Relaxed structures: Ga2AlP2As

In Ga2AlP2As, one P atom in 12 (site 3 of 4) was replaced by C, S or Sn. All runs used one cell of 36 atoms, in which the atoms and the lattice relaxed.

Ga2AlP2As (P3m1), relaxed in r2SCAN (VASP):
{"group": "P3m1", "cell": {"a": 3.908, "c": 19.151}, "sites": [["Al", "1b", "1/3", "2/3", 0.332], ["Al", "1c", "2/3", "1/3", 0.1681], ["As", "1a", 0, 0, 0.377], ["As", "1c", "2/3", "1/3", 0.0401], ["Ga", "1a", 0, 0, 0.5051], ["Ga", "1a", 0, 0, 0.9947], ["Ga", "1b", "1/3", "2/3", 0.8317], ["Ga", "1c", "2/3", "1/3", 0.6683], ["P", "1a", 0, 0, 0.8716], ["P", "1b", "1/3", "2/3", 0.2081], ["P", "1b", "1/3", "2/3", 0.7083], ["P", "1c", "2/3", "1/3", 0.5449]]}

Ga2AlP2As (P3m1), relaxed in PBEsol (VASP):
{"group": "P3m1", "cell": {"a": 3.903, "c": 19.13}, "sites": [["Al", "1b", "1/3", "2/3", 0.1679], ["Al", "1c", "2/3", "1/3", 0.332], ["As", "1a", 0, 0, 0.3777], ["As", "1b", "1/3", "2/3", 0.0396], ["Ga", "1a", 0, 0, 0.5057], ["Ga", "1a", 0, 0, 0.9941], ["Ga", "1b", "1/3", "2/3", 0.6686], ["Ga", "1c", "2/3", "1/3", 0.8315], ["P", "1a", 0, 0, 0.8712], ["P", "1b", "1/3", "2/3", 0.5453], ["P", "1c", "2/3", "1/3", 0.208], ["P", "1c", "2/3", "1/3", 0.7083]]}

Ga2AlP2As (P3m1), relaxed in SG4 (VASP):
{"group": "P3m1", "cell": {"a": 3.894, "c": 19.086}, "sites": [["Al", "1b", "1/3", "2/3", 0.168], ["Al", "1c", "2/3", "1/3", 0.3318], ["As", "1a", 0, 0, 0.3777], ["As", "1b", "1/3", "2/3", 0.0398], ["Ga", "1a", 0, 0, 0.5058], ["Ga", "1a", 0, 0, 0.994], ["Ga", "1b", "1/3", "2/3", 0.6686], ["Ga", "1c", "2/3", "1/3", 0.8315], ["P", "1a", 0, 0, 0.8712], ["P", "1b", "1/3", "2/3", 0.5453], ["P", "1c", "2/3", "1/3", 0.208], ["P", "1c", "2/3", "1/3", 0.7083]]}

C substituting for P (site 3 of 4) in Ga2AlP2As (P3m1), 1 in 12, relaxed in r2SCAN (VASP):
{"group": "P31m", "cell": {"a": 6.714, "c": 18.981}, "sites": [["Al", "1a", 0, 0, 0.17], ["Al", "2b", "1/3", "2/3", 0.1695], ["Al", "3c", 0, 0.3342, 0.3356], ["As", "1a", 0, 0, 0.0402], ["As", "2b", "1/3", "2/3", 0.04], ["As", "3c", 0, 0.669, 0.382], ["C", "1a", 0, 0, 0.5458], ["Ga", "1a", 0, 0, 0.6525], ["Ga", "2b", "1/3", "2/3", 0.6658], ["Ga", "3c", 0, 0.3312, 0.8278], ["Ga", "3c", 0, 0.6666, 0.993], ["Ga", "3c", 0, 0.709, 0.5132], ["P", "2b", "1/3", "2/3", 0.5428], ["P", "3c", 0, 0.3285, 0.7042], ["P", "3c", 0, 0.3342, 0.21], ["P", "3c", 0, 0.6654, 0.8693]]}

C substituting for P (site 3 of 4) in Ga2AlP2As (P3m1), 1 in 12, relaxed in PBEsol (VASP):
{"group": "P31m", "cell": {"a": 6.701, "c": 18.96}, "sites": [["Al", "1a", 0, 0, 0.1699], ["Al", "2b", "1/3", "2/3", 0.1693], ["Al", "3c", 0, 0.3341, 0.3357], ["As", "1a", 0, 0, 0.0398], ["As", "2b", "1/3", "2/3", 0.0396], ["As", "3c", 0, 0.6688, 0.3832], ["C", "1a", 0, 0, 0.5464], ["Ga", "1a", 0, 0, 0.6526], ["Ga", "2b", "1/3", "2/3", 0.6658], ["Ga", "3c", 0, 0.3309, 0.8274], ["Ga", "3c", 0, 0.6666, 0.9923], ["Ga", "3c", 0, 0.7099, 0.5142], ["P", "2b", "1/3", "2/3", 0.5428], ["P", "3c", 0, 0.3282, 0.7039], ["P", "3c", 0, 0.3342, 0.21], ["P", "3c", 0, 0.6652, 0.8688]]}

C substituting for P (site 3 of 4) in Ga2AlP2As (P3m1), 1 in 12, relaxed in SG4 (VASP):
{"group": "P31m", "cell": {"a": 6.684, "c": 18.918}, "sites": [["Al", "1a", 0, 0, 0.1699], ["Al", "2b", "1/3", "2/3", 0.1693], ["Al", "3c", 0, 0.334, 0.3354], ["As", "1a", 0, 0, 0.0399], ["As", "2b", "1/3", "2/3", 0.0397], ["As", "3c", 0, 0.6686, 0.3835], ["C", "1a", 0, 0, 0.5464], ["Ga", "1a", 0, 0, 0.6526], ["Ga", "2b", "1/3", "2/3", 0.6657], ["Ga", "3c", 0, 0.3309, 0.8273], ["Ga", "3c", 0, 0.6666, 0.9922], ["Ga", "3c", 0, 0.7101, 0.5147], ["P", "2b", "1/3", "2/3", 0.5425], ["P", "3c", 0, 0.3281, 0.7038], ["P", "3c", 0, 0.3342, 0.21], ["P", "3c", 0, 0.6651, 0.8686]]}

S substituting for P (site 3 of 4) in Ga2AlP2As (P3m1), 1 in 12, relaxed in r2SCAN (VASP):
{"group": "P31m", "cell": {"a": 6.786, "c": 19.129}, "sites": [["Al", "1a", 0, 0, 0.1683], ["Al", "2b", "1/3", "2/3", 0.1682], ["Al", "3c", 0, 0.3347, 0.3312], ["As", "1a", 0, 0, 0.0399], ["As", "2b", "1/3", "2/3", 0.0399], ["As", "3c", 0, 0.6685, 0.3765], ["Ga", "1a", 0, 0, 0.6726], ["Ga", "2b", "1/3", "2/3", 0.6695], ["Ga", "3c", 0, 0.3328, 0.8322], ["Ga", "3c", 0, 0.6559, 0.5036], ["Ga", "3c", 0, 0.6666, 0.9948], ["P", "2b", "1/3", "2/3", 0.5462], ["P", "3c", 0, 0.3335, 0.2079], ["P", "3c", 0, 0.3339, 0.7077], ["P", "3c", 0, 0.6664, 0.8714], ["S", "1a", 0, 0, 0.5454]]}

S substituting for P (site 3 of 4) in Ga2AlP2As (P3m1), 1 in 12, relaxed in PBEsol (VASP):
{"group": "P31m", "cell": {"a": 6.777, "c": 19.114}, "sites": [["Al", "1a", 0, 0, 0.1681], ["Al", "2b", "1/3", "2/3", 0.1679], ["Al", "3c", 0, 0.3351, 0.3311], ["As", "1a", 0, 0, 0.0394], ["As", "2b", "1/3", "2/3", 0.0394], ["As", "3c", 0, 0.6688, 0.377], ["Ga", "1a", 0, 0, 0.6726], ["Ga", "2b", "1/3", "2/3", 0.6701], ["Ga", "3c", 0, 0.3326, 0.8322], ["Ga", "3c", 0, 0.6563, 0.5041], ["Ga", "3c", 0, 0.6665, 0.9942], ["P", "2b", "1/3", "2/3", 0.5469], ["P", "3c", 0, 0.3336, 0.2077], ["P", "3c", 0, 0.3339, 0.7079], ["P", "3c", 0, 0.6662, 0.871], ["S", "1a", 0, 0, 0.5458]]}

S substituting for P (site 3 of 4) in Ga2AlP2As (P3m1), 1 in 12, relaxed in SG4 (VASP):
{"group": "P31m", "cell": {"a": 6.76, "c": 19.046}, "sites": [["Al", "1a", 0, 0, 0.1683], ["Al", "2b", "1/3", "2/3", 0.1681], ["Al", "3c", 0, 0.3353, 0.331], ["As", "1a", 0, 0, 0.0395], ["As", "2b", "1/3", "2/3", 0.0395], ["As", "3c", 0, 0.6691, 0.3771], ["Ga", "1a", 0, 0, 0.6726], ["Ga", "2b", "1/3", "2/3", 0.6701], ["Ga", "3c", 0, 0.3325, 0.8321], ["Ga", "3c", 0, 0.6564, 0.5043], ["Ga", "3c", 0, 0.6665, 0.9942], ["P", "2b", "1/3", "2/3", 0.5469], ["P", "3c", 0, 0.3336, 0.2076], ["P", "3c", 0, 0.3338, 0.7077], ["P", "3c", 0, 0.6662, 0.8708], ["S", "1a", 0, 0, 0.5457]]}

Sn substituting for P (site 3 of 4) in Ga2AlP2As (P3m1), 1 in 12, relaxed in r2SCAN (VASP):
{"group": "P31m", "cell": {"a": 6.811, "c": 19.315}, "sites": [["Al", "1a", 0, 0, 0.1667], ["Al", "2b", "1/3", "2/3", 0.1673], ["Al", "3c", 0, 0.3314, 0.3291], ["As", "1a", 0, 0, 0.0401], ["As", "2b", "1/3", "2/3", 0.0401], ["As", "3c", 0, 0.6629, 0.3736], ["Ga", "1a", 0, 0, 0.6777], ["Ga", "2b", "1/3", "2/3", 0.6699], ["Ga", "3c", 0, 0.3367, 0.8345], ["Ga", "3c", 0, 0.6446, 0.5007], ["Ga", "3c", 0, 0.6671, 0.9955], ["P", "2b", "1/3", "2/3", 0.545], ["P", "3c", 0, 0.3323, 0.2061], ["P", "3c", 0, 0.3367, 0.7121], ["P", "3c", 0, 0.6687, 0.8736], ["Sn", "1a", 0, 0, 0.5457]]}

Sn substituting for P (site 3 of 4) in Ga2AlP2As (P3m1), 1 in 12, relaxed in PBEsol (VASP):
{"group": "P31m", "cell": {"a": 6.803, "c": 19.272}, "sites": [["Al", "1a", 0, 0, 0.1666], ["Al", "2b", "1/3", "2/3", 0.1673], ["Al", "3c", 0, 0.3312, 0.3293], ["As", "1a", 0, 0, 0.0396], ["As", "2b", "1/3", "2/3", 0.0396], ["As", "3c", 0, 0.6628, 0.3744], ["Ga", "1a", 0, 0, 0.6776], ["Ga", "2b", "1/3", "2/3", 0.6699], ["Ga", "3c", 0, 0.3366, 0.8341], ["Ga", "3c", 0, 0.6438, 0.5016], ["Ga", "3c", 0, 0.667, 0.995], ["P", "2b", "1/3", "2/3", 0.5454], ["P", "3c", 0, 0.3322, 0.2061], ["P", "3c", 0, 0.3365, 0.7118], ["P", "3c", 0, 0.6688, 0.8731], ["Sn", "1a", 0, 0, 0.5454]]}

Sn substituting for P (site 3 of 4) in Ga2AlP2As (P3m1), 1 in 12, relaxed in SG4 (VASP):
{"group": "P31m", "cell": {"a": 6.787, "c": 19.228}, "sites": [["Al", "1a", 0, 0, 0.1667], ["Al", "2b", "1/3", "2/3", 0.1674], ["Al", "3c", 0, 0.3312, 0.329], ["As", "1a", 0, 0, 0.0397], ["As", "2b", "1/3", "2/3", 0.0398], ["As", "3c", 0, 0.6628, 0.3744], ["Ga", "1a", 0, 0, 0.678], ["Ga", "2b", "1/3", "2/3", 0.67], ["Ga", "3c", 0, 0.3368, 0.8342], ["Ga", "3c", 0, 0.6428, 0.5015], ["Ga", "3c", 0, 0.667, 0.995], ["P", "2b", "1/3", "2/3", 0.5456], ["P", "3c", 0, 0.3321, 0.2059], ["P", "3c", 0, 0.3367, 0.7119], ["P", "3c", 0, 0.669, 0.873], ["Sn", "1a", 0, 0, 0.5454]]}
